Trigonal CdHgZn6Se8 from first principles

This crystal was built from CdHgZn6S8 (P3m1; itself made from ZnS by substitution) by replacing S by Se.

Our DFT code relaxed the cell in r2SCAN, with our DFT code's soft PAW datasets, plane waves to 500 eV, Gaussian smearing of 0.02 eV. That geometry also served for the hybrid HSE06 (VASP).

Computing times, on virtual CPUs of a shared AMD EPYC server
Method | k-points | One run
r2SCAN (our DFT code) | 7×7×1 | 1.7 min on 1 CPU
HSE06 (VASP) | 4×4×1 | not given
DD-r2SCANH (our DFT code) | 4×4×1 | 99 s on 2 CPUs
One run is the wall time to compute the 16-atom cell from scratch, at fixed geometry with those k-points, plus any analysis of its bands, orbitals and charges, which differs between methods. One run of DD-r2SCANH (our DFT code) leaves out the run for its permittivity.

In a related crystal, the mean lattice thermal conductivity at 300 K still moved with a new fit of force constants to other supercells, with denser k-meshes, and a denser mesh of phonons. Spin-orbit coupling is left out of the properties listed below, though the crystal holds Hg. For the thermal conductivity, force constants were fitted to randomly displaced supercells, with k-meshes of their own, for the phonons' Boltzmann equation with three-phonon, four-phonon and isotope scattering. The crystal is perfect, ordered and at its 0 K volume, and conduction and scattering by electrons are left out. With r2SCAN or PBEsol, half of about 90 measured crystals came within a fifth and nine in ten within a factor of 2, not counting the softest and most anharmonic, for which no value is given. Heat that tunnels between modes is added, by Wigner's formula. A random alloy can conduct several times less than an ordered one, and tens of times less if its masses differ widely. A learned potential lacks long-range dipole forces, and is typically 10 to 25% from DFT.

The crystal is trigonal (P3m1). Its primitive cell in POSCAR format:
CdHgZn6Se8
1.0
4.0738 0 0
-2.0369 3.528 0
0 0 26.9863
Se Zn Cd Hg
8 6 1 1
Direct
0.6667 0.3333 0.4535
0.3333 0.6667 0.2137
0 0 0.3337
0 0 0.0933
0.6667 0.3333 0.9733
0.3333 0.6667 0.7331
0 0 0.8528
0 0 0.5917
0.6667 0.3333 0.3628
0.3333 0.6667 0.1227
0 0 0.243
0 0 0.0025
0.6667 0.3333 0.8822
0 0 0.7619
0 0 0.4944
0.3333 0.6667 0.6355

At 0 K, r2SCAN finds no imaginary vibration at the zone centre.

Property | Method and value
Band gap (eV) | r2SCAN gives 0.76, HSE06 gives 1.25
Formation energy (eV/atom) | r2SCAN gives −0.739
Volume per atom (Å³) | r2SCAN gives 24.24
Mean lattice thermal conductivity at 300 K (W/(m K)) | r2SCAN gives 2.54

In r2SCAN the gap is direct; the valence edge is mainly Se p. Local-orbital LDA in the program SIESTA disagrees on the band gap, giving 0.18 eV. PBEsol in our DFT code disagrees on the band gap, giving 0.27 eV.